Computed properties of Cd3WN4 (Pmn21)

This crystal was built from Zn3WN4 (Pmn21) by replacing Zn by Cd.

Method
Structure relaxed by r2SCAN in the program VASP. Also run on that structure: the hybrid HSE06@PBE (GPAW). Relaxed separately: PBEsol (VASP).

Computing times, on virtual CPUs of a shared server
Method | k-points | One run
r2SCAN (VASP) | 4×5×5 | not given
r2SCAN (GPAW) | 4×5×5 | 30 min on 8 CPUs
PBEsol (VASP) | 4×5×5 | not given
GLLB-SC (GPAW) | 4×5×5 | 5.6 min on 4 CPUs
HSE06@PBE (GPAW) | 3×3×3 | 5.4 min on 8 CPUs
One run is the wall time to compute the 16-atom cell from scratch, at fixed geometry with those k-points, plus any analysis of its bands, orbitals and charges, which differs between methods.

The HSE06@PBE k-mesh misses a band edge, which was reached by a step of 0.08 eV along the r2SCAN bands. Spin-orbit coupling is left out of the properties listed below, though the crystal holds W.

Structure
The crystal is orthorhombic (Pmn21). Its primitive cell in POSCAR format:
Cd3WN4
1.0
7.0176 0 0
0 6.0979 0
0 0 5.7798
N Cd W
8 6 2
Direct
0.7791 0.8188 0.1219
0.7209 0.1812 0.6219
0.2209 0.8188 0.1219
0.2791 0.1812 0.6219
0 0.384 0.1202
0.5 0.616 0.6202
0 0.6746 0.5518
0.5 0.3254 0.0518
0.2524 0.8285 0.7321
0.2476 0.1715 0.2321
0.7476 0.8285 0.7321
0.7524 0.1715 0.2321
0 0.3396 0.7296
0.5 0.6604 0.2296
0 0.6738 0.2296
0.5 0.3262 0.7296

Stability
At 0 K, the machine-learned potential PET-OMat-S finds no imaginary vibration in a supercell of 64 atoms.

Properties
Property | Method and value
Band gap (eV) | r2SCAN gives 1.50, HSE06@PBE gives 2.15, PBEsol gives 1.18
Formation energy (eV/atom) | r2SCAN gives −0.129, PBEsol gives −0.030
Volume per atom (Å³) | r2SCAN gives 15.46, PBEsol gives 15.17
Harmonic-mean electron mass (m_e) | r2SCAN gives 0.741, PBEsol gives 0.728

In r2SCAN the gap is nearly direct; the valence edge is mainly N p; the conduction edge is mainly N s and Cd s.